Monoclinic BaVAs2O8 from first principles

The starting structure is a calculated one from the Alexandria database (agm002231090).

We optimised the atoms and lattice with plane-wave r2SCAN in our DFT code, keeping the symmetry. We then ran the hybrid HSE06 (our DFT code) on the result. For comparison we relaxed it with PBEsol (our DFT code) and the machine-learned potential CHGNet 0.3.0.

Computing times, on virtual CPUs of a shared AMD EPYC server
Method | k-points | One run
r2SCAN (our DFT code) | 7×7×4 | 2.8 min on 2 CPUs
r2SCAN (VASP) | 7×7×4 | not given
PBEsol (our DFT code) | 7×7×4 | 82 s on 2 CPUs
r2SCAN+SOC (VASP) | 7×7×4 | not given
r2SCAN (our DFT code, second run) | 7×7×4 | 2.1 min on 1 CPU
HSE06 (our DFT code) | 7×7×4 | 5.6 min on 8 CPUs
HSE12s (our DFT code) | 4×4×2 | 2.5 min on 2 CPUs
CHGNet 0.3.0 | n/a | under 1 s on 1 CPU
One run is the wall time to compute the 12-atom cell from scratch, at fixed geometry with those k-points, plus any analysis of its bands, orbitals and charges, which differs between methods.

The density of states is a broadened average over interpolated bands, and can be 20% or more from the value at the Fermi level itself. Bulk BaVAs2O8 was computed with parallel spins. At its relaxed geometry under PBEsol, the lower of two antiparallel starts ends within 15 meV per magnetic atom, so the true order is left open.

The crystal is monoclinic (C2/m). Its primitive cell in extended XYZ format, in Å:
12
Lattice="4.1043 -2.7159 -0.0272 4.1043 2.7159 -0.0272 -0.6378 0 7.7592" pbc="T T T"
O 1.528 0 4.109
O 6.043 0 3.596
O 1.992 0 6.946
O 5.579 0 0.759
O 3.972 -1.383 2.442
O 3.598 1.383 5.262
O 3.598 -1.383 5.262
O 3.972 1.383 2.442
V -0.319 0 3.88
As 2.615 0 5.408
As 4.956 0 2.297
Ba 0 0 0

At 0 K, PBEsol finds no imaginary vibration at the zone centre.

Property | r2SCAN | HSE06 | PBEsol | CHGNet 0.3.0
Band gap (eV) | 0.62 | 2.79 | 0.00 | n/a
Formation energy (eV/atom) | −2.100 | n/a | −1.944 | n/a
Spin moment per atom (μB) | 0.08 | 0.08 | 0.08 | n/a
Volume per atom (Å³) | 14.41 | n/a | 14.25 | 15.17
Bulk modulus (GPa) | n/a | n/a | 58 | 43
Density of states within 0.4 eV of E_F (states/eV per atom) | n/a | n/a | 0.22 | n/a

In r2SCAN the valence edge is mainly V d; the conduction edge is mainly V d. The hybrid HSE12s in our DFT code disagrees on the band gap, giving 3.67 eV.